Orthorhombic Cu2CdSnSe2Te2 from first principles

This crystal was built from Cu2HgSnSe2Te2 (Fmm2) by replacing Hg by Cd.

Method
Structure relaxed by r2SCAN in our DFT code. Relaxed separately: PBEsol (our DFT code).

Computing times, on virtual CPUs of a shared AMD EPYC server
Method | k-points | One run
r2SCAN (our DFT code) | 7×7×7 | 3.3 min on 1 CPU
PBEsol (our DFT code) | 7×7×7 | 1.8 min on 1 CPU
rSCAN (VASP) | 7×7×7 | not given
HSE06 (our DFT code) | 6×6×6 | 3.2 min on 8 CPUs
HSE12s (our DFT code) | 6×6×6 | 3.3 min on 8 CPUs
One run is the wall time to compute the 8-atom cell from scratch, at fixed geometry with those k-points, plus any analysis of its bands, orbitals and charges, which differs between methods.

For the thermal conductivity, force constants were fitted to randomly displaced supercells, with k-meshes of their own, for the phonons' Boltzmann equation with three-phonon, four-phonon and isotope scattering. The crystal is perfect, ordered and at its 0 K volume, and conduction and scattering by electrons are left out. With r2SCAN or PBEsol, half of about 90 measured crystals came within a fifth and nine in ten within a factor of 2, not counting the softest and most anharmonic, for which no value is given. Where a gap was too narrow for Born charges, long-range dipole forces are left out, which in tests changed a value by up to about 10%. A random alloy can conduct several times less than an ordered one, and tens of times less if its masses differ widely. A learned potential lacks long-range dipole forces, and is typically 10 to 25% from DFT.

Structure
data_Cu2CdSnSe2Te2
_symmetry_space_group_name_H-M 'Fmm2'
_symmetry_Int_Tables_number 42
_cell_length_a 8.555
_cell_length_b 8.589
_cell_length_c 11.907
_cell_angle_alpha 90
_cell_angle_beta 90
_cell_angle_gamma 90
loop_
_atom_site_label
_atom_site_fract_x
_atom_site_fract_y
_atom_site_fract_z
Cu1 0.25 0.25 0.4987
Se1 0.2418 0 0.3997
Sn1 0 0 0.2653
Te1 0 0.2498 0.1176
Cd1 0 0 0.7709

Properties
Property | Method and value
Formation energy (eV/atom) | r2SCAN gives −0.345, PBEsol gives −0.236
Volume per atom (Å³) | r2SCAN gives 27.34, PBEsol gives 26.65
Mean lattice thermal conductivity at 300 K (W/(m K)) | r2SCAN gives 4.05, PBEsol gives 4.25
Bulk modulus (GPa) | PBEsol gives 56

It has no band gap in r2SCAN, and the states at the Fermi level are mainly Te p and Cu d.

Stability
At 0 K, r2SCAN finds no imaginary vibration at the zone centre.